Relaxed structures: BaWO4

Shear strain was applied to BaWO4 between [110] and [001]. The strain is the decrease of the right angle between them, in hundredths of a radian. Only the atoms relaxed in the strained cells.

BaWO4 (I41/a), relaxed in PBE0+SOC:
{"group": "I4_1/a", "origin": 2, "cell": {"a": 5.652, "c": 12.721}, "sites": [["Ba", "4b", 0, 0.25, 0.625], ["O", "16f", 0.1225, 0.4802, 0.2028], ["W", "4a", 0, 0.25, 0.125]]}

BaWO4 (I41/a), +1.2% shear strain between [110] and [001], relaxed in HSE06:
{"group": "P-1", "cell": {"a": 5.655, "b": 5.655, "c": 7.478, "alpha": 68.23, "beta": 68.23, "gamma": 90.0}, "sites": [["Ba", "2i", 0.125, 0.3754, 0.25], ["O", "2i", 0.1763, 0.8172, 0.9041], ["O", "2i", 0.2219, 0.3247, 0.5948], ["O", "2i", 0.3172, 0.9196, 0.4057], ["O", "2i", 0.4195, 0.2765, 0.9069], ["W", "2i", 0.3751, 0.1239, 0.75]]}

BaWO4 (I41/a), +1.2% shear strain between [110] and [001], relaxed in PBEsol:
{"group": "P-1", "cell": {"a": 5.606, "b": 5.606, "c": 7.383, "alpha": 68.13, "beta": 68.13, "gamma": 90.0}, "sites": [["Ba", "2i", 0.125, 0.3754, 0.25], ["O", "2i", 0.1687, 0.8144, 0.9076], ["O", "2i", 0.2229, 0.3325, 0.5916], ["O", "2i", 0.3142, 0.9239, 0.4096], ["O", "2i", 0.4242, 0.2754, 0.9104], ["W", "2i", 0.3754, 0.1237, 0.75]]}

BaWO4 (I41/a), +1.2% shear strain between [110] and [001], relaxed in r2SCAN:
{"group": "P-1", "cell": {"a": 5.644, "b": 5.644, "c": 7.452, "alpha": 68.19, "beta": 68.19, "gamma": 90.0}, "sites": [["Ba", "2i", 0.125, 0.3755, 0.2499], ["O", "2i", 0.173, 0.8163, 0.9057], ["O", "2i", 0.223, 0.3283, 0.5932], ["O", "2i", 0.3159, 0.9214, 0.4077], ["O", "2i", 0.4216, 0.2755, 0.9086], ["W", "2i", 0.3754, 0.1239, 0.7499]]}

BaWO4 (I41/a), +1.2% shear strain between [110] and [001], relaxed in r2SCAN+rVV10:
{"group": "P-1", "cell": {"a": 5.615, "b": 5.615, "c": 7.394, "alpha": 68.13, "beta": 68.13, "gamma": 90.0}, "sites": [["Ba", "2i", 0.125, 0.3756, 0.25], ["O", "2i", 0.1693, 0.8159, 0.9073], ["O", "2i", 0.2243, 0.332, 0.5918], ["O", "2i", 0.3153, 0.9236, 0.4092], ["O", "2i", 0.424, 0.2744, 0.9102], ["W", "2i", 0.3756, 0.1238, 0.75]]}

BaWO4 (I41/a), +2.4% shear strain between [110] and [001], relaxed in HSE06:
{"group": "P-1", "cell": {"a": 5.656, "b": 5.656, "c": 7.437, "alpha": 68.55, "beta": 68.55, "gamma": 90.0}, "sites": [["Ba", "2i", 0.1251, 0.3758, 0.25], ["O", "2i", 0.1773, 0.8175, 0.9028], ["O", "2i", 0.2215, 0.3244, 0.5953], ["O", "2i", 0.3176, 0.9199, 0.4059], ["O", "2i", 0.4196, 0.2752, 0.9084], ["W", "2i", 0.3752, 0.1227, 0.7502]]}

BaWO4 (I41/a), +2.4% shear strain between [110] and [001], relaxed in PBEsol:
{"group": "P-1", "cell": {"a": 5.606, "b": 5.606, "c": 7.343, "alpha": 68.45, "beta": 68.45, "gamma": 90.0}, "sites": [["Ba", "2i", 0.1251, 0.3759, 0.25], ["O", "2i", 0.1701, 0.8145, 0.9063], ["O", "2i", 0.2226, 0.332, 0.5922], ["O", "2i", 0.3141, 0.924, 0.4101], ["O", "2i", 0.4246, 0.274, 0.9119], ["W", "2i", 0.3757, 0.1223, 0.7501]]}

BaWO4 (I41/a), +2.4% shear strain between [110] and [001], relaxed in r2SCAN:
{"group": "P-1", "cell": {"a": 5.644, "b": 5.644, "c": 7.412, "alpha": 68.51, "beta": 68.51, "gamma": 90.0}, "sites": [["Ba", "2i", 0.125, 0.376, 0.2499], ["O", "2i", 0.1744, 0.8165, 0.9044], ["O", "2i", 0.2227, 0.3279, 0.5937], ["O", "2i", 0.3159, 0.9215, 0.408], ["O", "2i", 0.4219, 0.2743, 0.9101], ["W", "2i", 0.3758, 0.1226, 0.75]]}

BaWO4 (I41/a), +2.4% shear strain between [110] and [001], relaxed in r2SCAN+rVV10:
{"group": "P-1", "cell": {"a": 5.615, "b": 5.615, "c": 7.354, "alpha": 68.45, "beta": 68.45, "gamma": 90.0}, "sites": [["Ba", "2i", 0.125, 0.3762, 0.2499], ["O", "2i", 0.171, 0.8162, 0.9059], ["O", "2i", 0.2242, 0.3318, 0.5923], ["O", "2i", 0.3149, 0.9237, 0.4097], ["O", "2i", 0.4244, 0.2731, 0.9116], ["W", "2i", 0.3762, 0.1226, 0.7499]]}

BaWO4 (I41/a), +3.6% shear strain between [110] and [001], relaxed in HSE06:
{"group": "P-1", "cell": {"a": 5.656, "b": 5.656, "c": 7.396, "alpha": 68.87, "beta": 68.87, "gamma": 89.99}, "sites": [["Ba", "2i", 0.1252, 0.3762, 0.25], ["O", "2i", 0.1783, 0.8177, 0.9016], ["O", "2i", 0.221, 0.3239, 0.5958], ["O", "2i", 0.318, 0.9201, 0.406], ["O", "2i", 0.4197, 0.2739, 0.9102], ["W", "2i", 0.3752, 0.1215, 0.7505]]}

BaWO4 (I41/a), +3.6% shear strain between [110] and [001], relaxed in PBEsol:
{"group": "P-1", "cell": {"a": 5.606, "b": 5.606, "c": 7.303, "alpha": 68.78, "beta": 68.78, "gamma": 89.99}, "sites": [["Ba", "2i", 0.1252, 0.3763, 0.2499], ["O", "2i", 0.1715, 0.8147, 0.9051], ["O", "2i", 0.2222, 0.3316, 0.5929], ["O", "2i", 0.3141, 0.9242, 0.4105], ["O", "2i", 0.425, 0.2725, 0.9134], ["W", "2i", 0.3761, 0.121, 0.7501]]}

BaWO4 (I41/a), +3.6% shear strain between [110] and [001], relaxed in r2SCAN:
{"group": "P-1", "cell": {"a": 5.645, "b": 5.645, "c": 7.371, "alpha": 68.84, "beta": 68.84, "gamma": 89.99}, "sites": [["Ba", "2i", 0.1251, 0.3766, 0.2499], ["O", "2i", 0.1758, 0.8168, 0.9031], ["O", "2i", 0.2225, 0.3276, 0.5943], ["O", "2i", 0.3159, 0.9217, 0.4083], ["O", "2i", 0.4222, 0.2729, 0.9117], ["W", "2i", 0.3761, 0.1214, 0.7501]]}

BaWO4 (I41/a), +3.6% shear strain between [110] and [001], relaxed in r2SCAN+rVV10:
{"group": "P-1", "cell": {"a": 5.615, "b": 5.615, "c": 7.314, "alpha": 68.77, "beta": 68.77, "gamma": 89.99}, "sites": [["Ba", "2i", 0.125, 0.3768, 0.2498], ["O", "2i", 0.1724, 0.8165, 0.9046], ["O", "2i", 0.2242, 0.3315, 0.5928], ["O", "2i", 0.3147, 0.9238, 0.4102], ["O", "2i", 0.4249, 0.2717, 0.9131], ["W", "2i", 0.3767, 0.1213, 0.7499]]}

BaWO4 (I41/a), +3.6% shear strain between [110] and [001], relaxed in PBE0+SOC:
{"group": "P-1", "cell": {"a": 5.652, "b": 5.652, "c": 7.39, "alpha": 68.86, "beta": 68.86, "gamma": 89.99}, "sites": [["Ba", "2i", 0.1252, 0.3762, 0.2499], ["O", "2i", 0.1784, 0.8179, 0.9015], ["O", "2i", 0.2211, 0.3244, 0.5955], ["O", "2i", 0.3178, 0.9203, 0.4063], ["O", "2i", 0.4198, 0.2739, 0.91], ["W", "2i", 0.3754, 0.1217, 0.7501]]}
